Relaxed structures: Pt3Ge2

In Pt3Ge2, one Pt atom in 18 (10-fold site) was replaced by Sc, Zr or Re. All runs used one cell of 30 atoms, in which the atoms and the lattice relaxed.

Sc substituting for Pt (10-fold site) in Pt3Ge2 (Cmcm), 1 in 18, relaxed in r2SCAN:
30
Lattice="0 0.0366 -7.6015 5.232 -6.1795 0.0292 -5.232 -6.1795 0.0292" pbc="T T T"
Ge 1.744 -6.199 -7.477
Pt -0.031 -4.212 -7.108
Pt 3.519 -4.212 -7.108
Pt -3.488 -4.116 -7.068
Ge 1.744 -2.948 -5.859
Pt -3.488 -6.575 -5.775
Pt -0.032 -6.62 -5.661
Pt 3.52 -6.62 -5.661
Ge -0.063 -9.184 -5.618
Ge -1.681 -3.004 -5.648
Pt -3.488 -4.186 -4.196
Pt 0.259 -4.162 -4.177
Pt 3.229 -4.162 -4.177
Ge -0.13 -12.082 -3.781
Ge 1.744 -6.372 -3.789
Ge -1.614 -5.903 -3.81
Sc -3.488 -7.933 -3.376
Pt -0.173 -8.178 -3.312
Pt -1.571 -1.999 -3.341
Ge 1.744 -9.292 -1.859
Pt 0.087 -5.808 -1.857
Pt 3.401 -5.808 -1.857
Ge -1.722 -9.46 -1.776
Pt -3.488 -5.705 -1.847
Ge -0.022 -3.281 -1.805
Pt -3.488 -8.148 -0.572
Pt -0.005 -8.179 -0.395
Pt 3.493 -8.179 -0.395
Ge -0.009 -12.343 0.008
Ge -1.735 -6.164 -0.021

Sc substituting for Pt (10-fold site) in Pt3Ge2 (Cmcm), 1 in 18, relaxed in PBEsol:
30
Lattice="0 0.0184 -7.5929 5.1775 -6.1478 0.0145 -5.1775 -6.1478 0.0145" pbc="T T T"
Ge 1.726 -6.254 -7.381
Pt 0.03 -4.219 -7.117
Pt 3.422 -4.219 -7.117
Pt -3.452 -4.099 -7.097
Pt -3.452 -6.525 -5.795
Ge 1.726 -2.896 -5.847
Pt -0.154 -6.613 -5.662
Pt 3.605 -6.613 -5.662
Ge -1.63 -3.026 -5.654
Ge -0.095 -9.174 -5.64
Pt -3.452 -4.154 -4.221
Pt 0.278 -4.146 -4.179
Pt 3.174 -4.146 -4.179
Ge 1.726 -6.391 -3.891
Ge -0.141 -11.999 -3.725
Ge -1.585 -5.851 -3.74
Sc -3.452 -7.882 -3.406
Pt -0.182 -8.158 -3.327
Pt -1.544 -2.01 -3.342
Ge 1.726 -9.225 -1.887
Pt 0.191 -5.802 -1.868
Pt 3.261 -5.802 -1.868
Pt -3.452 -5.663 -1.878
Ge -1.732 -9.432 -1.803
Ge 0.006 -3.284 -1.818
Pt -3.452 -8.087 -0.588
Pt -0.033 -8.15 -0.407
Pt 3.485 -8.15 -0.407
Ge -0.019 -12.246 -0.063
Ge -1.707 -6.099 -0.078

Sc substituting for Pt (10-fold site) in Pt3Ge2 (Cmcm), 1 in 18, relaxed in HSE06:
30
Lattice="0 0.0198 -7.6042 5.1679 -6.1891 0.0155 -5.1679 -6.1891 0.0155" pbc="T T T"
Ge 1.723 -6.306 -7.385
Pt 0.033 -4.254 -7.134
Pt 3.412 -4.254 -7.134
Pt -3.445 -4.132 -7.102
Ge 1.723 -2.923 -5.861
Pt -3.445 -6.58 -5.831
Pt -0.16 -6.655 -5.662
Pt 3.605 -6.655 -5.662
Ge -1.624 -3.042 -5.664
Ge -0.099 -9.231 -5.648
Pt -3.445 -4.196 -4.221
Pt 0.277 -4.162 -4.181
Pt 3.169 -4.162 -4.181
Ge 1.723 -6.43 -3.886
Ge -0.157 -12.051 -3.731
Ge -1.565 -5.862 -3.746
Sc -3.445 -7.918 -3.418
Pt -0.164 -8.215 -3.332
Pt -1.559 -2.026 -3.348
Ge 1.723 -9.296 -1.881
Pt 0.18 -5.842 -1.871
Pt 3.265 -5.842 -1.871
Pt -3.445 -5.712 -1.872
Ge -1.718 -9.5 -1.804
Ge -0.005 -3.311 -1.819
Pt -3.445 -8.154 -0.599
Pt -0.03 -8.2 -0.398
Pt 3.476 -8.2 -0.398
Ge -0.023 -12.328 -0.063
Ge -1.7 -6.139 -0.079

Zr substituting for Pt (10-fold site) in Pt3Ge2 (Cmcm), 1 in 18, relaxed in r2SCAN:
30
Lattice="0 0.0402 -7.627 5.2587 -6.1615 0.0322 -5.2587 -6.1615 0.0322" pbc="T T T"
Ge 1.753 -6.126 -7.571
Pt -0.082 -4.19 -7.125
Pt 3.588 -4.19 -7.125
Pt -3.506 -4.107 -7.051
Ge 1.753 -2.974 -5.904
Pt -3.506 -6.569 -5.803
Pt 0.053 -6.598 -5.684
Pt 3.452 -6.598 -5.684
Ge -1.716 -2.986 -5.654
Ge -0.037 -9.148 -5.622
Pt -3.506 -4.2 -4.182
Pt 0.267 -4.154 -4.199
Pt 3.239 -4.154 -4.199
Ge -1.603 -5.902 -3.877
Ge -0.15 -12.064 -3.844
Ge 1.753 -6.368 -3.749
Zr -3.506 -7.879 -3.38
Pt -1.538 -1.993 -3.353
Pt -0.215 -8.155 -3.321
Ge 1.753 -9.27 -1.874
Pt 0.044 -5.769 -1.869
Pt 3.462 -5.769 -1.869
Ge -1.713 -9.417 -1.761
Pt -3.506 -5.669 -1.79
Ge -0.04 -3.255 -1.793
Pt -3.506 -8.114 -0.559
Pt 0.042 -8.149 -0.395
Pt 3.464 -8.149 -0.395
Ge -1.725 -6.174 0.004
Ge 5.23 -6.174 0.004

Zr substituting for Pt (10-fold site) in Pt3Ge2 (Cmcm), 1 in 18, relaxed in PBEsol:
30
Lattice="0 0.0447 -7.62 5.2241 -6.1174 0.036 -5.2241 -6.1174 0.036" pbc="T T T"
Pt -0.068 -4.151 -7.125
Pt 3.551 -4.151 -7.125
Pt -3.483 -4.073 -7.056
Ge 1.741 -2.937 -5.877
Pt -3.483 -6.504 -5.761
Pt 0.098 -6.531 -5.679
Pt 3.385 -6.531 -5.679
Ge -0.043 -9.074 -5.613
Ge -1.698 -2.957 -5.649
Pt -3.483 -4.133 -4.179
Pt 0.27 -4.129 -4.187
Pt 3.213 -4.129 -4.187
Ge -0.132 -11.98 -3.875
Ge -1.609 -5.862 -3.911
Ge 1.741 -6.336 -3.7
Pt -1.518 -1.979 -3.354
Pt -0.224 -8.097 -3.318
Zr -3.483 -7.837 -3.349
Ge 1.741 -9.198 -1.864
Pt -0.014 -5.746 -1.866
Pt 3.496 -5.746 -1.866
Ge -1.702 -9.355 -1.758
Pt -3.483 -5.632 -1.8
Ge -0.039 -3.238 -1.794
Pt -3.483 -8.056 -0.53
Pt 0.038 -8.095 -0.381
Pt 3.444 -8.095 -0.381
Ge -1.725 -6.131 0.031
Ge 1.741 -6.104 0.011
Ge 5.207 -6.131 0.031

Zr substituting for Pt (10-fold site) in Pt3Ge2 (Cmcm), 1 in 18, relaxed in HSE06:
30
Lattice="0 0.0128 -7.6313 5.1842 -6.1763 0.01 -5.1842 -6.1763 0.01" pbc="T T T"
Ge 1.728 -6.285 -7.457
Pt 0.002 -4.248 -7.163
Pt 3.454 -4.248 -7.163
Pt -3.456 -4.127 -7.1
Pt -3.456 -6.582 -5.884
Ge 1.728 -2.951 -5.903
Ge -0.086 -9.22 -5.667
Pt -0.108 -6.658 -5.696
Pt 3.564 -6.658 -5.696
Ge -1.642 -3.044 -5.677
Pt -3.456 -4.211 -4.211
Pt 0.28 -4.164 -4.209
Pt 3.177 -4.164 -4.209
Ge 1.728 -6.441 -3.881
Ge -0.174 -12.043 -3.774
Ge -1.554 -5.867 -3.783
Zr -3.456 -7.857 -3.454
Pt -1.525 -2.027 -3.36
Pt -0.203 -8.203 -3.35
Ge 1.728 -9.274 -1.904
Pt 0.174 -5.81 -1.888
Pt 3.282 -5.81 -1.888
Ge -1.721 -9.473 -1.815
Pt -3.456 -5.68 -1.825
Ge -0.007 -3.297 -1.825
Pt -3.456 -8.126 -0.612
Pt -0.012 -8.181 -0.411
Pt 3.468 -8.181 -0.411
Ge -1.682 -6.137 -0.07
Ge 5.138 -6.137 -0.07

Re substituting for Pt (10-fold site) in Pt3Ge2 (Cmcm), 1 in 18, relaxed in r2SCAN:
30
Lattice="0 -0.0047 -7.6001 5.2442 -6.0847 -0.0038 -5.2442 -6.0847 -0.0038" pbc="T T T"
Ge 1.748 -6.12 -7.587
Pt -3.496 -4.143 -7.164
Pt 0.053 -4.118 -7.16
Pt 3.443 -4.118 -7.16
Ge -0.029 -9.075 -5.707
Pt -3.496 -6.468 -5.719
Pt 0.02 -6.539 -5.712
Pt 3.476 -6.539 -5.712
Ge -1.72 -2.991 -5.703
Ge 1.748 -2.921 -5.648
Pt -0.007 -4.183 -4.252
Pt 3.503 -4.183 -4.252
Pt -3.496 -4.131 -4.262
Ge 1.748 -6.169 -3.822
Ge -1.75 -6.091 -3.815
Ge 0.002 -0.007 -3.811
Re -3.496 -7.99 -3.351
Pt -0.107 -8.064 -3.322
Pt -1.641 -1.979 -3.318
Ge -1.842 -9.224 -1.904
Ge 1.748 -9.158 -1.938
Pt -3.496 -5.654 -1.912
Pt 0.06 -5.679 -1.905
Pt 3.436 -5.679 -1.905
Ge 0.093 -3.139 -1.9
Pt -0.008 -8.044 -0.454
Pt 3.504 -8.044 -0.454
Pt -3.496 -7.915 -0.438
Ge -1.705 -6.038 -0.009
Ge 5.201 -6.038 -0.009

Re substituting for Pt (10-fold site) in Pt3Ge2 (Cmcm), 1 in 18, relaxed in PBEsol:
30
Lattice="0 0.0003 -7.5962 5.2025 -6.052 0.0002 -5.2025 -6.052 0.0002" pbc="T T T"
Ge 1.734 -6.116 -7.565
Pt -3.468 -4.099 -7.162
Pt 0.078 -4.096 -7.152
Pt 3.39 -4.096 -7.152
Ge -0.045 -9.031 -5.699
Pt -0.003 -6.5 -5.708
Pt 3.472 -6.5 -5.708
Pt -3.468 -6.406 -5.709
Ge -1.69 -2.979 -5.699
Ge 1.734 -2.877 -5.646
Pt 0.023 -4.163 -4.243
Pt 3.445 -4.163 -4.243
Pt -3.468 -4.081 -4.249
Ge 0.002 -12.081 -3.803
Ge 1.734 -6.176 -3.83
Ge -1.736 -6.029 -3.804
Pt -0.136 -8.024 -3.326
Re -3.468 -7.936 -3.343
Pt -1.598 -1.972 -3.326
Ge -1.84 -9.189 -1.891
Ge 1.734 -9.093 -1.93
Pt 0.076 -5.662 -1.9
Pt 3.393 -5.662 -1.9
Pt -3.468 -5.614 -1.904
Ge 0.106 -3.137 -1.892
Pt -0.029 -8.014 -0.449
Pt 3.497 -8.014 -0.449
Pt -3.468 -7.868 -0.428
Ge -0.041 -12.043 -0.016
Ge -1.694 -5.991 -0.016

Re substituting for Pt (10-fold site) in Pt3Ge2 (Cmcm), 1 in 18, relaxed in HSE06:
30
Lattice="0 0.0029 -7.6394 5.1429 -6.0958 0.0023 -5.1429 -6.0958 0.0023" pbc="T T T"
Ge 1.714 -6.206 -7.602
Pt -3.429 -4.122 -7.209
Pt 0.12 -4.124 -7.198
Pt 3.308 -4.124 -7.198
Pt -3.429 -6.435 -5.751
Ge -0.074 -9.1 -5.726
Pt 0.005 -6.563 -5.74
Pt 3.424 -6.563 -5.74
Ge -1.641 -3.004 -5.728
Ge 1.714 -2.86 -5.664
Pt 0.052 -4.216 -4.257
Pt 3.376 -4.216 -4.257
Pt -3.429 -4.101 -4.268
Ge 0.002 -12.145 -3.83
Ge 1.714 -6.277 -3.845
Ge -1.716 -6.049 -3.832
Re -3.429 -7.962 -3.36
Pt -0.189 -8.086 -3.34
Pt -1.526 -1.99 -3.342
Ge -1.851 -9.28 -1.903
Ge 1.714 -9.133 -1.946
Pt 0.091 -5.712 -1.902
Pt 3.338 -5.712 -1.902
Pt -3.429 -5.625 -1.917
Ge 0.136 -3.184 -1.905
Pt -0.056 -8.076 -0.443
Pt -3.429 -7.877 -0.44
Pt -1.659 -1.98 -0.445
Ge -0.054 -12.104 -0.007
Ge -1.661 -6.008 -0.009
